Relaxed structures: Co3Pb2S2

The amount of Al in Co3Pb2S2 was varied, by putting it in place of one Pb atom (8-fold site) in cells of 28 and 14 atoms. In each cell the atoms and the lattice relaxed.

Co3Pb2S2 (R-3m), spin-polarized, relaxed in r2SCAN (VASP):
{"group": "R-3m", "cell": {"a": 5.524, "c": 13.818}, "sites": [["Co", "9d", 0, 0.5, 0.5], ["Pb", "3a", 0, 0, 0], ["Pb", "3b", 0, 0, 0.5], ["S", "6c", 0, 0, 0.2774]]}

Co3Pb2S2 (R-3m), spin-polarized, relaxed in LDA (CP2K):
{"group": "R-3m", "cell": {"a": 5.346, "c": 13.23}, "sites": [["Co", "9d", 0, 0.5, 0.5], ["Pb", "3a", 0, 0, 0], ["Pb", "3b", 0, 0, 0.5], ["S", "6c", 0, 0, 0.2778]]}

Al substituting for Pb (8-fold site) in Co3Pb2S2 (R-3m), 12.5% Al, spin-polarized, relaxed in r2SCAN (VASP):
{"group": "R-3m", "cell": {"a": 10.896, "c": 13.934}, "sites": [["Al", "3b", 0, 0, 0.5], ["Co", "18g", 0, 0.2373, 0.5], ["Co", "18h", 0.0848, 0.1696, 0.167], ["Pb", "3a", 0, 0, 0], ["Pb", "9d", 0, 0.5, 0.5], ["Pb", "9e", 0, 0.5, 0], ["S", "6c", 0, 0, 0.2774], ["S", "18h", 0.0026, 0.5013, 0.2783]]}

Al substituting for Pb (8-fold site) in Co3Pb2S2 (R-3m), 12.5% Al, spin-polarized, relaxed in PBEsol (VASP):
{"group": "R-3m", "cell": {"a": 10.68, "c": 13.396}, "sites": [["Al", "3b", 0, 0, 0.5], ["Co", "18g", 0, 0.2392, 0.5], ["Co", "18h", 0.0849, 0.1699, 0.1674], ["Pb", "3a", 0, 0, 0], ["Pb", "9d", 0, 0.5, 0.5], ["Pb", "9e", 0, 0.5, 0], ["S", "6c", 0, 0, 0.2783], ["S", "18h", 0.0031, 0.5016, 0.2776]]}

Al substituting for Pb (8-fold site) in Co3Pb2S2 (R-3m), 12.5% Al, spin-polarized, relaxed in LDA (CP2K) (doubtful):
{"group": "R-3m", "cell": {"a": 10.588, "c": 13.196}, "sites": [["Al", "3b", 0, 0, 0.5], ["Co", "18g", 0, 0.2398, 0.5], ["Co", "18h", 0.0847, 0.1695, 0.1672], ["Pb", "3a", 0, 0, 0], ["Pb", "9d", 0, 0.5, 0.5], ["Pb", "9e", 0, 0.5, 0], ["S", "6c", 0, 0, 0.2795], ["S", "18h", 0.0028, 0.5014, 0.2784]]}

Al substituting for Pb (8-fold site) in Co3Pb2S2 (R-3m), 25% Al, spin-polarized, relaxed in r2SCAN (VASP):
{"group": "R-3m", "cell": {"a": 5.354, "c": 27.695}, "sites": [["Al", "3b", 0, 0, 0.5], ["Co", "9d", 0, 0.5, 0.5], ["Co", "9e", 0, 0.5, 0], ["Pb", "3a", 0, 0, 0], ["Pb", "6c", 0, 0, 0.2456], ["S", "6c", 0, 0, 0.113], ["S", "6c", 0, 0, 0.3906]]}

Al substituting for Pb (8-fold site) in Co3Pb2S2 (R-3m), 25% Al, spin-polarized, relaxed in PBEsol (VASP):
{"group": "R-3m", "cell": {"a": 5.283, "c": 26.7}, "sites": [["Al", "3b", 0, 0, 0.5], ["Co", "9d", 0, 0.5, 0.5], ["Co", "9e", 0, 0.5, 0], ["Pb", "3a", 0, 0, 0], ["Pb", "6c", 0, 0, 0.2488], ["S", "6c", 0, 0, 0.1113], ["S", "6c", 0, 0, 0.3903]]}

Al substituting for Pb (8-fold site) in Co3Pb2S2 (R-3m), 25% Al, spin-polarized, relaxed in LDA (CP2K):
{"group": "R-3m", "cell": {"a": 5.243, "c": 26.287}, "sites": [["Al", "3b", 0, 0, 0.5], ["Co", "9d", 0, 0.5, 0.5], ["Co", "9e", 0, 0.5, 0], ["Pb", "3a", 0, 0, 0], ["Pb", "6c", 0, 0, 0.2488], ["S", "6c", 0, 0, 0.1109], ["S", "6c", 0, 0, 0.3907]]}
